BaCaZn2 (R3m)

This crystal was built from BaMgZn2 (R3m) by replacing Mg by Ca.

We optimised the atoms and lattice with plane-wave r2SCAN in our DFT code, keeping the symmetry. For comparison we relaxed it with the hybrid HSE06 (our DFT code), PBEsol (our DFT code) and the machine-learned potential PET-MAD-S 1.6.

Computing times, on virtual CPUs of a shared AMD EPYC server
Method | k-points | One run
r2SCAN (our DFT code) | 10×10×10 | 61 s on 1 CPU
r2SCAN (GPAW) | 10×10×10 | not given
PBEsol (our DFT code) | 10×10×10 | 42 s on 1 CPU
OFR2 (VASP) | 10×10×10 | not given
r2SCAN+SOC (our DFT code) | 10×10×10 | 2.7 min on 1 CPU
HISS (our DFT code) | 8×8×8 | 61 s on 6 CPUs
HSE06 (our DFT code) | 8×8×8 | 50 s on 6 CPUs
PET-MAD-S 1.6 | n/a | under 1 s on 1 CPU
One run is the wall time to compute the 4-atom cell from scratch, at fixed geometry with those k-points, plus any analysis of its bands, orbitals and charges, which differs between methods.

The cell's proportions changed by 23% as it relaxed. HSE06 tends to make a metal's bands too wide and its moments too large, so a GGA is often nearer to measurement. The density of states is a broadened average over interpolated bands, and can be 20% or more from the value at the Fermi level itself.

The crystal is trigonal (R3m). Its primitive cell in JSON:
{"lattice_angstrom": [[0.0, 3.8762, -2.238], [0.0, 0.0, -4.4759], [-7.756, -1.2921, 2.238]], "species": ["Ca", "Zn", "Zn", "Ba"], "fractional": [[0.8036, 0.8036, 0.4108], [0.5454, 0.5454, 0.6362], [0.2124, 0.2124, 0.6371], [0.9782, 0.9782, 0.9345]]}

Formation energy (eV/atom): r2SCAN gives −0.194, HSE06 gives −0.158, PBEsol gives −0.163, PET-MAD-S 1.6 gives −0.186
Volume per atom (Å³): r2SCAN gives 33.64, HSE06 gives 34.94, PBEsol gives 31.94, PET-MAD-S 1.6 gives 33.91
Bulk modulus (GPa): PBEsol gives 20, PET-MAD-S 1.6 gives 18
Density of states at E_F (states/eV per atom): r2SCAN gives 0.85, HSE06 gives 0.74, PBEsol gives 0.87
Shear modulus (GPa): PBEsol gives 9, PET-MAD-S 1.6 gives 7
Debye temperature from elasticity (K): PBEsol gives 160, PET-MAD-S 1.6 gives 144
Highest phonon at Γ (cm⁻¹): HSE06 gives 152, PBEsol gives 177, PET-MAD-S 1.6 gives 146

It has no band gap in r2SCAN. It has none in HISS or HSE06 either.

At 0 K, PBEsol finds no imaginary vibration at the zone centre.